Orthorhombic HoCo5Ga from first principles

The starting structure is that of CeCu5Sn (Pnma), with Ce replaced by Ho, Cu replaced by Co, and Sn replaced by Ga.

VASP relaxed the atoms and the lattice in PBE, with PBE PAW potentials (Co, Ga_d, Ho_3), a 520 eV cutoff, Gaussian smearing of 0.1 eV and 4×6×3 k-points along the computed cell's own vectors. The spins are collinear and spin–orbit coupling is left out, so no moment has an orbital part. An atom's moment is the part within a sphere round it, so the atoms' moments needn't add up to the cell's. In a test, such moments on V to Ni lay typically 0.2 to 0.4 μB from measured ordered moments.

Computing times, on virtual CPUs of a shared Intel Xeon server
Method | k-points | Work | Runs | Total CPU time
PBE (VASP) | 4×6×3 | 1 cell of 28 atoms, relaxed | 2 | 3.3 h
A total includes any relaxation, mostly from another method's geometry, and further runs for band edges, spin states, other properties or references, whose cells and meshes can differ.

The 4f electrons of Ho are frozen in the core, as in Ho³⁺, so no computed moment includes theirs. By Hund's rules the free ion has 10 μB, from spin and orbit together, and a crystal's field can lower that. The PBE formation energy is against the pure elements, each relaxed by the same method, and has no fitted corrections. In a test on known compounds, such values lay typically 0.05 eV per atom from measured enthalpies, and over 0.18 in one case of ten. It doesn't show whether the crystal is stable against other compounds.

The crystal is orthorhombic (Pnma). Its 28-atom cell in fractional coordinates:
a, b, c = 7.863, 4.769, 10.028 Å; α, β, γ = 90°, 90°, 90°
Co 0.0656 0.4906 0.8109
Co 0.0656 0.0094 0.8109
Co 0.9344 0.9906 0.1891
Co 0.3126 0.75 0.748
Co 0.6874 0.25 0.252
Co 0.9419 0.25 0.4005
Co 0.5656 0.4906 0.6891
Co 0.5898 0.25 0.4776
Co 0.4344 0.9906 0.3109
Co 0.5581 0.75 0.9005
Co 0.4102 0.75 0.5224
Co 0.0898 0.25 0.0224
Co 0.9344 0.5094 0.1891
Co 0.8126 0.75 0.752
Co 0.9102 0.75 0.9776
Co 0.0581 0.75 0.5995
Co 0.5656 0.0094 0.6891
Co 0.4419 0.25 0.0995
Co 0.1874 0.25 0.248
Co 0.4344 0.5094 0.3109
Ga 0.3605 0.25 0.8605
Ga 0.8605 0.25 0.6395
Ga 0.6395 0.75 0.1395
Ga 0.1395 0.75 0.3605
Ho 0.7622 0.75 0.4405
Ho 0.2378 0.25 0.5595
Ho 0.2622 0.75 0.0595
Ho 0.7378 0.25 0.9405

Spin moments in μB, without the 4f electrons of Ho, in the same order of atoms:
PBE: 1.29 1.29 1.29 1.41 1.41 0.93 1.29 1.38 1.29 0.93 1.38 1.38 1.29 1.41 1.38 0.93 1.29 0.93 1.41 1.29 −0.07 −0.07 −0.07 −0.07 −0.26 −0.26 −0.26 −0.26

Net spin moment of the 28-atom cell, without the 4f electrons of Ho: PBE gives 23.44 μB
Formation energy: PBE gives −0.206 eV/atom
Volume: PBE gives 13.43 Å³ per atom

In PBE the state given has parallel spins, and no gap or one of under 0.1 eV. Its spins started with sizes of 2.5 μB on Co. The crystal was relaxed from a start with parallel spins. No other order was tried, so the true one is left open. The relaxation kept the symmetry of the atoms and their starting spins. Any distortions of under 0.02 Å were then averaged out.